Monoclinic Zn2Cd4Se3Te3 from first principles

Zn2Cd4Se3Te3 was built from Cd2SeTe (P3m1) by replacing 33.3% of the Cd by Zn in an ordered pattern.

The geometry is from PBEsol (our DFT code, 420 eV cutoff) under symmetry constraints. Single-point runs followed with the hybrid HSE06@PBE (GPAW). Values from the machine-learned potential PET-MAD-S 1.6 follow a separate relaxation.

Computing times, on virtual CPUs of a shared Intel Xeon (Granite Rapids) server
Method | k-points | One run
PBEsol (our DFT code) | 3×4×4 | 3.9 min on 1 CPU
HSE06@PBE (GPAW) | 2×2×2 | not given
PET-MAD-S 1.6 | n/a | under 1 s on 1 CPU
One run is the wall time to compute the 12-atom cell from scratch, at fixed geometry with those k-points, plus any analysis of its bands, orbitals and charges, which differs between methods.

Spin-orbit coupling is left out of the properties listed below, though the crystal holds Te.

data_Zn2Cd4Se3Te3
_symmetry_space_group_name_H-M 'Cm'
_symmetry_Int_Tables_number 8
_cell_length_a 7.516
_cell_length_b 13.01
_cell_length_c 7.1
_cell_angle_alpha 90
_cell_angle_beta 90.03
_cell_angle_gamma 90
loop_
_atom_site_label
_atom_site_fract_x
_atom_site_fract_y
_atom_site_fract_z
Se1 0.9819 0 0.1386
Se2 0.0092 0.3421 0.1134
Zn1 0.9925 0 0.483
Cd1 0.0036 0.3371 0.4839
Cd2 0.1645 0.1643 0.0139
Zn2 0.6712 0 0.0179
Te1 0.1582 0.1586 0.6184
Te2 0.6836 0 0.6456

At 0 K, PBEsol finds no imaginary vibration at the zone centre.

Band gap (eV): PBEsol gives 0.23, HSE06@PBE gives 1.06
Formation energy (eV/atom): PBEsol gives −0.469, PET-MAD-S 1.6 gives −0.667
Volume per atom (Å³): PBEsol gives 28.93, PET-MAD-S 1.6 gives 29.70
Bulk modulus (GPa): PBEsol gives 49, PET-MAD-S 1.6 gives 45
Shear modulus (GPa): PBEsol gives 17, PET-MAD-S 1.6 gives 17

The PBEsol gap is so narrow that the bands may be crossed or inverted.